Orthorhombic SnPbSi from first principles

SnPbSi was modelled from SnGeSi (Imm2; itself made from Ge by substitution) by replacing Ge by Pb.

How was it computed?
Structure relaxed by r2SCAN in our DFT code.

Computing times, on virtual CPUs of a shared AMD EPYC server
Method | k-points | One run
r2SCAN (our DFT code) | 9×9×9 | 2.1 min on 1 CPU
OFR2 (VASP) | 9×9×9 | not given
r2SCAN+SOC (our DFT code) | 9×9×9 | 2.7 min on 2 CPUs
HSE12s (our DFT code) | 9×9×9 | 78 s on 16 CPUs
HSE06 (VASP) | 5×5×5 | not given
One run is the wall time to compute the 6-atom cell from scratch, at fixed geometry with those k-points, plus any analysis of its bands, orbitals and charges, which differs between methods.

A machine-learned potential finds that this structure, once disturbed, distorts and gains at least 77 meV per atom. The density of states is a broadened average over interpolated bands, and can be 20% or more from the value at the Fermi level itself.

What does the calculation predict?
Property | r2SCAN
Formation energy (eV/atom) | 0.270
Volume per atom (Å³) | 31.43
Density of states at E_F (states/eV per atom) | 0.16
Highest phonon at Γ (cm⁻¹) | 343

It has no band gap in r2SCAN. It has none in HSE12s either. Local-orbital LDA in the program CP2K disagrees on the volume per atom, giving 29.11 Å³. The machine-learned potential SevenNet-l3i5 has no result, as it relaxes the crystal to another structure.

What is known of its stability?
At 0 K, r2SCAN finds no imaginary vibration at the zone centre. In r2SCAN it is unstable against its elements.

Where are the atoms?
The crystal is orthorhombic (Imm2). Its primitive cell in fractional coordinates:
a, b, c = 4.354, 4.471, 10.177 Å; α, β, γ = 102.69°, 77.65°, 90°
Si 0.2382 0.2618 0.5236
Si 0.6754 0.3246 0.6492
Pb 0.0049 0.9951 0.9903
Pb 0.317 0.683 0.3661
Sn 0.9133 0.5867 0.1735
Sn 0.6013 0.8987 0.7974